Relaxed structures: TiS2

Sheets with different numbers of (0001) layers were taken from layered TiS2, stacked as in the bulk. Each sheet stands free in vacuum, and its atoms and in-plane lattice relaxed.

TiS2 (P63mc), relaxed in HSE06+D3 (VASP):
{"group": "P6_3mc", "cell": {"a": 3.389, "c": 11.874}, "sites": [["S", "2a", 0, 0, 0.1181], ["S", "2b", "1/3", "2/3", 0.3823], ["Ti", "2b", "1/3", "2/3", 0.0001]]}

TiS2 (P63mc), relaxed in rVV10 (our DFT code):
{"group": "P6_3mc", "cell": {"a": 3.44, "c": 11.663}, "sites": [["S", "2a", 0, 0, 0.1224], ["S", "2b", "1/3", "2/3", 0.3782], ["Ti", "2b", "1/3", "2/3", 0.9999]]}

TiS2 (P63mc), relaxed in optPBE-vdW (VASP):
{"group": "P6_3mc", "cell": {"a": 3.431, "c": 11.937}, "sites": [["S", "2a", 0, 0, 0.1195], ["S", "2b", "1/3", "2/3", 0.381], ["Ti", "2b", "1/3", "2/3", 0]]}

A sheet of TiS2 (P63mc), 1 layer, relaxed in HSE06+D3 (VASP):
3
Lattice="3.3931 0 0 -1.6966 2.9385 0 0 0 15.8473" pbc="T T F"
S 1.697 0.98 6.519
Ti 0 1.959 7.922
S 0 0 9.325

A sheet of TiS2 (P63mc), 1 layer, relaxed in rVV10 (our DFT code):
3
Lattice="3.4388 0 0 -1.7194 2.9781 0 0 0 15.8473" pbc="T T F"
S 1.719 0.993 6.498
Ti 0 1.985 7.922
S 0 0 9.346

A sheet of TiS2 (P63mc), 1 layer, relaxed in r2SCAN+D3(BJ) (our DFT code):
3
Lattice="3.4097 0 0 -1.7049 2.9529 0 0 0 15.8473" pbc="T T F"
S 1.705 0.984 6.517
Ti 0 1.969 7.922
S 0 0 9.328

A sheet of TiS2 (P63mc), 1 layer, relaxed in optPBE-vdW (VASP):
3
Lattice="3.4267 0 0 -1.7134 2.9677 0 0 0 15.8473" pbc="T T F"
S 1.713 0.989 6.497
Ti 0 1.978 7.922
S 0 0 9.347

A sheet of TiS2 (P63mc), 2 layers, relaxed in HSE06+D3 (VASP):
6
Lattice="3.3907 0 0 -1.6953 2.9364 0 0 0 21.6787" pbc="T T F"
S 1.695 0.979 6.445
Ti 0 1.958 7.849
S 0 0 9.249
S 0 1.958 12.427
Ti 1.695 0.979 13.827
S 0 0 15.231

A sheet of TiS2 (P63mc), 2 layers, relaxed in rVV10 (our DFT code):
6
Lattice="3.4388 0 0 -1.7194 2.9781 0 0 0 21.6787" pbc="T T F"
S 1.719 0.993 6.486
Ti 0 1.985 7.91
S 0 0 9.336
S 0 1.985 12.342
Ti 1.719 0.993 13.764
S 0 0 15.19

A sheet of TiS2 (P63mc), 2 layers, relaxed in r2SCAN+D3(BJ) (our DFT code):
6
Lattice="3.4069 0 0 -1.7034 2.9504 0 0 0 21.6787" pbc="T T F"
S 1.703 0.983 6.518
Ti 0 1.967 7.924
S 0 0 9.329
S 0 1.967 12.348
Ti 1.703 0.983 13.75
S 0 0 15.158

A sheet of TiS2 (P63mc), 2 layers, relaxed in optPBE-vdW (VASP):
6
Lattice="3.4285 0 0 -1.7142 2.9692 0 0 0 21.6787" pbc="T T F"
S 1.714 0.99 6.41
Ti 0 1.979 7.835
S 0 0 9.26
S 0 1.979 12.417
Ti 1.714 0.99 13.839
S 0 0 15.266

A sheet of TiS2 (P63mc), 3 layers, relaxed in HSE06+D3 (VASP):
9
Lattice="3.3875 0 0 -1.6938 2.9337 0 0 0 27.5101" pbc="T T F"
S 1.694 0.978 6.336
Ti 0 1.956 7.741
S 0 0 9.143
S 0 1.956 12.351
Ti 1.694 0.978 13.752
S 0 0 15.155
S 1.694 0.978 18.365
Ti 0 1.956 19.766
S 0 0 21.172

A sheet of TiS2 (P63mc), 3 layers, relaxed in rVV10 (our DFT code):
9
Lattice="3.4391 0 0 -1.7195 2.9783 0 0 0 27.5101" pbc="T T F"
S 1.72 0.993 6.485
Ti 0 1.986 7.908
S 0 0 9.334
S 0 1.986 12.331
Ti 1.72 0.993 13.751
S 0 0 15.179
S 1.72 0.993 18.175
Ti 0 1.986 19.596
S 0 0 21.023

A sheet of TiS2 (P63mc), 3 layers, relaxed in r2SCAN+D3(BJ) (our DFT code):
9
Lattice="3.4057 0 0 -1.7028 2.9494 0 0 0 27.5101" pbc="T T F"
S 1.703 0.983 6.527
Ti 0 1.966 7.934
S 0 0 9.339
S 0 1.966 12.35
Ti 1.703 0.983 13.752
S 0 0 15.159
S 1.703 0.983 18.169
Ti 0 1.966 19.571
S 0 0 20.98

A sheet of TiS2 (P63mc), 3 layers, relaxed in optPBE-vdW (VASP):
9
Lattice="3.4286 0 0 -1.7143 2.9693 0 0 0 27.5101" pbc="T T F"
S 1.714 0.99 6.319
Ti 0 1.98 7.744
S 0 0 9.169
S 0 1.98 12.33
Ti 1.714 0.99 13.752
S 0 0 15.18
S 1.714 0.99 18.338
Ti 0 1.98 19.761
S 0 0 21.188

A sheet of TiS2 (P63mc), 5 layers, relaxed in HSE06+D3 (VASP):
15
Lattice="3.3892 0 0 -1.6946 2.9351 0 0 0 39.1729" pbc="T T F"
S 1.695 0.978 6.173
Ti 0 1.957 7.578
S 0 0 8.979
S 0 1.957 12.188
Ti 1.695 0.978 13.589
S 0 0 14.991
S 1.695 0.978 18.184
Ti 0 1.957 19.585
S 0 0 20.987
S 0 1.957 24.179
Ti 1.695 0.978 25.58
S 0 0 26.982
S 1.695 0.978 30.191
Ti 0 1.957 31.591
S 0 0 32.997

A sheet of TiS2 (P63mc), 5 layers, relaxed in rVV10 (our DFT code):
15
Lattice="3.4394 0 0 -1.7197 2.9786 0 0 0 39.1729" pbc="T T F"
S 1.72 0.993 6.483
Ti 0 1.986 7.906
S 0 0 9.332
S 0 1.986 12.328
Ti 1.72 0.993 13.748
S 0 0 15.176
S 1.72 0.993 18.162
Ti 0 1.986 19.582
S 0 0 21.01
S 0 1.986 23.997
Ti 1.72 0.993 25.416
S 0 0 26.845
S 1.72 0.993 29.84
Ti 0 1.986 31.261
S 0 0 32.688

A sheet of TiS2 (P63mc), 5 layers, relaxed in r2SCAN+D3(BJ) (our DFT code):
15
Lattice="3.405 0 0 -1.7025 2.9488 0 0 0 39.1729" pbc="T T F"
S 1.703 0.983 6.532
Ti 0 1.966 7.939
S 0 0 9.345
S 0 1.966 12.36
Ti 1.703 0.983 13.763
S 0 0 15.17
S 1.703 0.983 18.181
Ti 0 1.966 19.583
S 0 0 20.991
S 0 1.966 24.001
Ti 1.703 0.983 25.403
S 0 0 26.811
S 1.703 0.983 29.826
Ti 0 1.966 31.229
S 0 0 32.639

A sheet of TiS2 (P63mc), 5 layers, relaxed in optPBE-vdW (VASP):
15
Lattice="3.4292 0 0 -1.7146 2.9697 0 0 0 39.1729" pbc="T T F"
S 1.715 0.99 6.145
Ti 0 1.98 7.569
S 0 0 8.994
S 0 1.98 12.153
Ti 1.715 0.99 13.576
S 0 0 15.004
S 1.715 0.99 18.161
Ti 0 1.98 19.583
S 0 0 21.011
S 0 1.98 24.168
Ti 1.715 0.99 25.59
S 0 0 27.018
S 1.715 0.99 30.177
Ti 0 1.98 31.599
S 0 0 33.026
